Relaxed structures: Mo4S5Se3

One point defect at a time was put into Mo4S5Se3: Se-on-S antisite (site 4 of 5); Se vacancy (site 1 of 3); Se-on-Mo antisite (site 4 of 4). The perfect cell has 36 atoms. Its lattice was held, and the atoms relaxed.

A neutral Se-on-S antisite (site 4 of 5) in Mo4S5Se3 (P3m1), 36-atom cell, relaxed in PBE+D3(BJ) (VASP):
{"group": "P31m", "cell": {"a": 5.534, "c": 24.645}, "sites": [["Mo", "1a", 0, 0, 0.124], ["Mo", "1a", 0, 0, 0.6178], ["Mo", "2b", "1/3", "2/3", 0.1241], ["Mo", "2b", "1/3", "2/3", 0.6178], ["Mo", "3c", 0, 0.3333, 0.3758], ["Mo", "3c", 0, 0.337, 0.879], ["S", "1a", 0, 0, 0.313], ["S", "1a", 0, 0, 0.4387], ["S", "2b", "1/3", "2/3", 0.313], ["S", "2b", "1/3", "2/3", 0.4387], ["S", "2b", "1/3", "2/3", 0.9414], ["S", "3c", 0, 0.3334, 0.5555], ["S", "3c", 0, 0.334, 0.0618], ["Se", "1a", 0, 0, 0.8105], ["Se", "1a", 0, 0, 0.948], ["Se", "2b", "1/3", "2/3", 0.809], ["Se", "3c", 0, 0.3331, 0.1937], ["Se", "3c", 0, 0.3332, 0.6875]]}

A neutral Se vacancy (site 1 of 3) in Mo4S5Se3 (P3m1), 36-atom cell, relaxed in PBE+D3(BJ) (VASP):
{"group": "P31m", "cell": {"a": 5.534, "c": 24.645}, "sites": [["Mo", "1a", 0, 0, 0.3753], ["Mo", "1a", 0, 0, 0.8805], ["Mo", "2b", "1/3", "2/3", 0.3752], ["Mo", "2b", "1/3", "2/3", 0.8805], ["Mo", "3c", 0, 0.6667, 0.6182], ["Mo", "3c", 0, 0.6716, 0.1235], ["S", "1a", 0, 0, 0.0619], ["S", "1a", 0, 0, 0.5558], ["S", "2b", "1/3", "2/3", 0.0615], ["S", "2b", "1/3", "2/3", 0.5558], ["S", "3c", 0, 0.6666, 0.4381], ["S", "3c", 0, 0.6668, 0.9429], ["S", "3c", 0, 0.6671, 0.3123], ["Se", "1a", 0, 0, 0.6879], ["Se", "2b", "1/3", "2/3", 0.1933], ["Se", "2b", "1/3", "2/3", 0.6879], ["Se", "3c", 0, 0.6666, 0.8108]]}

A neutral Se-on-Mo antisite (site 4 of 4) in Mo4S5Se3 (P3m1), 36-atom cell, spin-polarized, relaxed in PBE+D3(BJ) (VASP):
36
Lattice="-4.793 2.7672 0 -4.793 -2.7672 0 0 0 24.6453" pbc="T T T"
S -7.982 -0.922 1.483
S -4.791 -0.918 1.481
S -1.597 -0.913 1.483
Mo -6.388 -1.84 3.018
Mo -3.193 -1.841 3.015
Mo -4.791 0.927 3.015
Se -7.987 -0.918 4.735
Se -4.79 -0.918 4.736
Se -1.596 -0.919 4.735
S -3.211 -1.851 7.696
S -4.808 0.917 7.696
S -1.613 0.917 7.696
Mo -4.809 -0.928 9.245
Mo -1.613 -0.928 9.245
Mo -3.211 1.839 9.245
S -3.211 -1.851 10.796
S -4.809 0.916 10.796
S -1.614 0.916 10.796
S -4.831 -0.942 13.695
S -1.635 -0.94 13.695
S -3.232 1.826 13.695
Mo -3.234 -1.863 15.229
Mo -4.831 0.903 15.229
Mo -1.636 0.904 15.233
Se -1.636 -0.942 16.948
Se -3.234 1.826 16.948
Se -4.83 -0.941 16.952
Se -1.692 0.871 19.932
Se -7.918 0.809 19.952
Se -4.858 1.045 19.952
Mo -1.656 -0.892 21.733
Mo -3.201 1.784 21.733
Se -4.33 -0.652 21.801
S -7.884 0.78 23.337
S -1.665 0.886 23.257
S -4.866 1.088 23.337
